Relaxed structures: VP2O7

Biaxial strain was applied to VP2O7 in the (100) plane. Positive strain is tensile. The atoms and the rest of the lattice relaxed, so that the only stress is the imposed one.

VP2O7 (P21), spin-polarized, relaxed in PBE:
{"group": "P2_1", "cell": {"a": 4.858, "b": 8.112, "c": 6.883, "beta": 104.74}, "sites": [["O", "2a", 0.0049, 0.6676, 0.8212], ["O", "2a", 0.1376, 0.9403, 0.4697], ["O", "2a", 0.1405, 0.3369, 0.9164], ["O", "2a", 0.2855, 0.6398, 0.5158], ["O", "2a", 0.418, 0.3633, 0.2722], ["O", "2a", 0.4299, 0.3364, 0.6416], ["O", "2a", 0.4488, 0.0929, 0.0837], ["P", "2a", 0.2485, 0.2341, 0.1048], ["P", "2a", 0.3832, 0.8183, 0.5081], ["V", "2a", 0.212, 0.5017, 0.7277]]}

VP2O7 (P21), -2.4% biaxial strain in the (100) plane, spin-polarized, relaxed in PBE:
{"group": "P2_1", "cell": {"a": 4.922, "b": 7.916, "c": 6.719, "beta": 105.43}, "sites": [["O", "2a", 0.011, 0.6686, 0.8271], ["O", "2a", 0.1266, 0.3294, 0.9007], ["O", "2a", 0.1485, 0.9508, 0.4773], ["O", "2a", 0.2799, 0.642, 0.5112], ["O", "2a", 0.4127, 0.3654, 0.2627], ["O", "2a", 0.4256, 0.3349, 0.6385], ["O", "2a", 0.4426, 0.0859, 0.0803], ["P", "2a", 0.2424, 0.2292, 0.0974], ["P", "2a", 0.387, 0.8231, 0.5112], ["V", "2a", 0.2066, 0.5021, 0.7234]]}

VP2O7 (P21), -1.2% biaxial strain in the (100) plane, spin-polarized, relaxed in PBE:
{"group": "P2_1", "cell": {"a": 4.89, "b": 8.013, "c": 6.802, "beta": 105.0}, "sites": [["O", "2a", 0.0074, 0.6685, 0.8233], ["O", "2a", 0.1342, 0.334, 0.9098], ["O", "2a", 0.142, 0.9447, 0.4728], ["O", "2a", 0.2832, 0.6402, 0.5134], ["O", "2a", 0.4162, 0.3644, 0.2684], ["O", "2a", 0.4284, 0.3354, 0.641], ["O", "2a", 0.446, 0.0899, 0.0821], ["P", "2a", 0.246, 0.2321, 0.1019], ["P", "2a", 0.3846, 0.8202, 0.5089], ["V", "2a", 0.2096, 0.5019, 0.7259]]}

VP2O7 (P21), +1.2% biaxial strain in the (100) plane, spin-polarized, relaxed in PBE:
{"group": "P2_1", "cell": {"a": 4.826, "b": 8.208, "c": 6.967, "beta": 104.59}, "sites": [["O", "2a", 0.0035, 0.6666, 0.8202], ["O", "2a", 0.1345, 0.9372, 0.4673], ["O", "2a", 0.1462, 0.3388, 0.9216], ["O", "2a", 0.287, 0.64, 0.5181], ["O", "2a", 0.4187, 0.3621, 0.2748], ["O", "2a", 0.4304, 0.3375, 0.6411], ["O", "2a", 0.4509, 0.0952, 0.0856], ["P", "2a", 0.2501, 0.2355, 0.107], ["P", "2a", 0.3825, 0.8169, 0.5079], ["V", "2a", 0.214, 0.5015, 0.729]]}

VP2O7 (P21), +2.4% biaxial strain in the (100) plane, spin-polarized, relaxed in PBE:
{"group": "P2_1", "cell": {"a": 4.821, "b": 8.305, "c": 7.05, "beta": 105.23}, "sites": [["O", "2a", 0.0003, 0.1786, 0.1836], ["O", "2a", 0.1157, 0.9266, 0.4464], ["O", "2a", 0.1735, 0.3494, 0.9368], ["O", "2a", 0.2847, 0.6349, 0.5169], ["O", "2a", 0.4401, 0.3627, 0.2859], ["O", "2a", 0.4451, 0.3284, 0.6494], ["O", "2a", 0.4582, 0.0996, 0.1016], ["P", "2a", 0.2544, 0.2425, 0.1179], ["P", "2a", 0.3737, 0.8097, 0.4978], ["V", "2a", 0.2218, 0.4988, 0.7317]]}

VP2O7 (P21), +2.4% biaxial strain in the (100) plane, other dimensions held, spin-polarized, relaxed in PBE:
{"group": "P2_1", "cell": {"a": 4.865, "b": 8.305, "c": 7.05, "beta": 105.09}, "sites": [["O", "2a", 0.0075, 0.1767, 0.1843], ["O", "2a", 0.1142, 0.9254, 0.446], ["O", "2a", 0.1772, 0.3489, 0.9376], ["O", "2a", 0.2843, 0.6352, 0.5168], ["O", "2a", 0.4423, 0.3628, 0.2866], ["O", "2a", 0.447, 0.33, 0.6493], ["O", "2a", 0.4644, 0.101, 0.1024], ["P", "2a", 0.2586, 0.2422, 0.1188], ["P", "2a", 0.3723, 0.8102, 0.4975], ["V", "2a", 0.2206, 0.4989, 0.7312]]}
